Relaxed structures: CoGa

In CoGa, one Ga atom in 16 was replaced by Li, Ni or Hg. All runs used one cell of 32 atoms, in which the atoms and the lattice relaxed.

Li substituting for Ga in CoGa (Pm-3m), 1 in 16, relaxed in r2SCAN:
{"group": "Fm-3m", "cell": {"a": 11.354}, "sites": [["Co", "32f", 0.1243, 0.1243, 0.1243], ["Co", "32f", 0.1268, 0.1268, 0.3732], ["Ga", "4a", 0, 0, 0], ["Ga", "8c", 0.25, 0.25, 0.25], ["Ga", "24d", 0, 0.25, 0.25], ["Ga", "24e", 0, 0, 0.2558], ["Li", "4b", 0, 0, 0.5]]}

Li substituting for Ga in CoGa (Pm-3m), 1 in 16, relaxed in PBEsol:
{"group": "Fm-3m", "cell": {"a": 11.336}, "sites": [["Co", "32f", 0.1242, 0.1242, 0.1242], ["Co", "32f", 0.1269, 0.1269, 0.3731], ["Ga", "4a", 0, 0, 0], ["Ga", "8c", 0.25, 0.25, 0.25], ["Ga", "24d", 0, 0.25, 0.25], ["Ga", "24e", 0, 0, 0.2558], ["Li", "4b", 0, 0, 0.5]]}

Li substituting for Ga in CoGa (Pm-3m), 1 in 16, relaxed in r2SCAN+SOC:
{"group": "Fm-3m", "cell": {"a": 11.354}, "sites": [["Co", "32f", 0.1243, 0.1243, 0.1243], ["Co", "32f", 0.1268, 0.1268, 0.3732], ["Ga", "4a", 0, 0, 0], ["Ga", "8c", 0.25, 0.25, 0.25], ["Ga", "24d", 0, 0.25, 0.25], ["Ga", "24e", 0, 0, 0.2558], ["Li", "4b", 0, 0, 0.5]]}

Li substituting for Ga in CoGa (Pm-3m), 1 in 16, relaxed in HSE06:
{"group": "Fm-3m", "cell": {"a": 11.331}, "sites": [["Co", "32f", 0.1245, 0.1245, 0.1245], ["Co", "32f", 0.1266, 0.1266, 0.3734], ["Ga", "4a", 0, 0, 0], ["Ga", "8c", 0.25, 0.25, 0.25], ["Ga", "24d", 0, 0.25, 0.25], ["Ga", "24e", 0, 0, 0.256], ["Li", "4b", 0, 0, 0.5]]}

Li substituting for Ga in CoGa (Pm-3m), 1 in 16, relaxed in HISS:
{"group": "Fm-3m", "cell": {"a": 11.249}, "sites": [["Co", "32f", 0.1245, 0.1245, 0.1245], ["Co", "32f", 0.1266, 0.1266, 0.3734], ["Ga", "4a", 0, 0, 0], ["Ga", "8c", 0.25, 0.25, 0.25], ["Ga", "24d", 0, 0.25, 0.25], ["Ga", "24e", 0, 0, 0.2558], ["Li", "4b", 0, 0, 0.5]]}

Ni substituting for Ga in CoGa (Pm-3m), 1 in 16, relaxed in r2SCAN:
{"group": "Fm-3m", "cell": {"a": 11.351}, "sites": [["Co", "32f", 0.1243, 0.1243, 0.1243], ["Co", "32f", 0.1258, 0.1258, 0.3742], ["Ga", "4a", 0, 0, 0], ["Ga", "8c", 0.25, 0.25, 0.25], ["Ga", "24d", 0, 0.25, 0.25], ["Ga", "24e", 0, 0, 0.2555], ["Ni", "4b", 0, 0, 0.5]]}

Ni substituting for Ga in CoGa (Pm-3m), 1 in 16, relaxed in PBEsol:
{"group": "Fm-3m", "cell": {"a": 11.333}, "sites": [["Co", "32f", 0.1243, 0.1243, 0.1243], ["Co", "32f", 0.1258, 0.1258, 0.3742], ["Ga", "4a", 0, 0, 0], ["Ga", "8c", 0.25, 0.25, 0.25], ["Ga", "24d", 0, 0.25, 0.25], ["Ga", "24e", 0, 0, 0.2556], ["Ni", "4b", 0, 0, 0.5]]}

Ni substituting for Ga in CoGa (Pm-3m), 1 in 16, relaxed in r2SCAN+SOC:
{"group": "Fm-3m", "cell": {"a": 11.351}, "sites": [["Co", "32f", 0.1243, 0.1243, 0.1243], ["Co", "32f", 0.1258, 0.1258, 0.3742], ["Ga", "4a", 0, 0, 0], ["Ga", "8c", 0.25, 0.25, 0.25], ["Ga", "24d", 0, 0.25, 0.25], ["Ga", "24e", 0, 0, 0.2555], ["Ni", "4b", 0, 0, 0.5]]}

Ni substituting for Ga in CoGa (Pm-3m), 1 in 16, relaxed in HSE06:
{"group": "Fm-3m", "cell": {"a": 11.332}, "sites": [["Co", "32f", 0.1243, 0.1243, 0.1243], ["Co", "32f", 0.1267, 0.1267, 0.3733], ["Ga", "4a", 0, 0, 0], ["Ga", "8c", 0.25, 0.25, 0.25], ["Ga", "24d", 0, 0.25, 0.25], ["Ga", "24e", 0, 0, 0.2568], ["Ni", "4b", 0, 0, 0.5]]}

Ni substituting for Ga in CoGa (Pm-3m), 1 in 16, relaxed in HISS:
{"group": "Fm-3m", "cell": {"a": 11.252}, "sites": [["Co", "32f", 0.1243, 0.1243, 0.1243], ["Co", "32f", 0.1272, 0.1272, 0.3728], ["Ga", "4a", 0, 0, 0], ["Ga", "8c", 0.25, 0.25, 0.25], ["Ga", "24d", 0, 0.25, 0.25], ["Ga", "24e", 0, 0, 0.2573], ["Ni", "4b", 0, 0, 0.5]]}

Hg substituting for Ga in CoGa (Pm-3m), 1 in 16, relaxed in r2SCAN:
{"group": "Fm-3m", "cell": {"a": 11.453}, "sites": [["Co", "32f", 0.1244, 0.1244, 0.1244], ["Co", "32f", 0.1296, 0.1296, 0.3704], ["Ga", "4a", 0, 0, 0], ["Ga", "8c", 0.25, 0.25, 0.25], ["Ga", "24d", 0, 0.25, 0.25], ["Ga", "24e", 0, 0, 0.2492], ["Hg", "4b", 0, 0, 0.5]]}

Hg substituting for Ga in CoGa (Pm-3m), 1 in 16, relaxed in PBEsol:
{"group": "Fm-3m", "cell": {"a": 11.433}, "sites": [["Co", "32f", 0.1244, 0.1244, 0.1244], ["Co", "32f", 0.1295, 0.1295, 0.3705], ["Ga", "4a", 0, 0, 0], ["Ga", "8c", 0.25, 0.25, 0.25], ["Ga", "24d", 0, 0.25, 0.25], ["Ga", "24e", 0, 0, 0.2495], ["Hg", "4b", 0, 0, 0.5]]}

Hg substituting for Ga in CoGa (Pm-3m), 1 in 16, relaxed in r2SCAN+SOC:
{"group": "Fm-3m", "cell": {"a": 11.452}, "sites": [["Co", "32f", 0.1245, 0.1245, 0.1245], ["Co", "32f", 0.1295, 0.1295, 0.3705], ["Ga", "4a", 0, 0, 0], ["Ga", "8c", 0.25, 0.25, 0.25], ["Ga", "24d", 0, 0.25, 0.25], ["Ga", "24e", 0, 0, 0.2493], ["Hg", "4b", 0, 0, 0.5]]}

Hg substituting for Ga in CoGa (Pm-3m), 1 in 16, relaxed in HSE06:
{"group": "Fm-3m", "cell": {"a": 11.434}, "sites": [["Co", "32f", 0.1245, 0.1245, 0.1245], ["Co", "32f", 0.1298, 0.1298, 0.3702], ["Ga", "4a", 0, 0, 0], ["Ga", "8c", 0.25, 0.25, 0.25], ["Ga", "24d", 0, 0.25, 0.25], ["Ga", "24e", 0, 0, 0.2496], ["Hg", "4b", 0, 0, 0.5]]}

Hg substituting for Ga in CoGa (Pm-3m), 1 in 16, relaxed in HISS:
{"group": "Fm-3m", "cell": {"a": 11.352}, "sites": [["Co", "32f", 0.1245, 0.1245, 0.1245], ["Co", "32f", 0.1298, 0.1298, 0.3702], ["Ga", "4a", 0, 0, 0], ["Ga", "8c", 0.25, 0.25, 0.25], ["Ga", "24d", 0, 0.25, 0.25], ["Ga", "24e", 0, 0, 0.2496], ["Hg", "4b", 0, 0, 0.5]]}
